Trigonal Co2AlCu4 from first principles

This crystal was built from Co2NiCu4 (R-3m; itself made from Cu by substitution) by replacing Ni by Al.

The geometry is from PBE (VASP, 500 eV cutoff) under symmetry constraints. Values from the machine-learned potential SevenNet-0 follow a separate relaxation.

Computing times, on virtual CPUs of a shared server
Method | k-points | One run
PBE (VASP) | 16×16×16 | 5.1 min on 16 CPUs
SevenNet-0 | n/a | under 1 s on 1 CPU
One run is the wall time to compute the 7-atom cell from scratch, at fixed geometry with those k-points, plus any analysis of its bands, orbitals and charges, which differs between methods.

The density of states is a broadened average over interpolated bands, and can be 20% or more from the value at the Fermi level itself. The spins were started parallel, and another order may lie lower.

The crystal is trigonal (R-3m). Its primitive cell in POSCAR format:
Co2AlCu4
1.0
1.2971 2.2467 0
-1.2971 2.2467 0
0 -1.4978 14.5668
Co Al Cu
2 1 4
Direct
0.645 0.645 0.9349
0.355 0.355 0.0651
0.5 0.5 0.5
0.9304 0.9304 0.7913
0.2157 0.2157 0.6471
0.7843 0.7843 0.3529
0.0696 0.0696 0.2087

Formation energy (eV/atom): PBE gives 0.029, SevenNet-0 gives 0.004
Spin moment per atom (μB): PBE gives 0.47
Volume per atom (Å³): PBE gives 12.13, SevenNet-0 gives 11.79
Bulk modulus (GPa): SevenNet-0 gives 115
Density of states at E_F (states/eV per atom): PBE gives 0.48

It has no band gap in PBE, and the states at the Fermi level are mainly Co d and Cu d.

At 0 K, SevenNet-0 finds no imaginary vibration at the zone centre. In PBE it is unstable against its elements.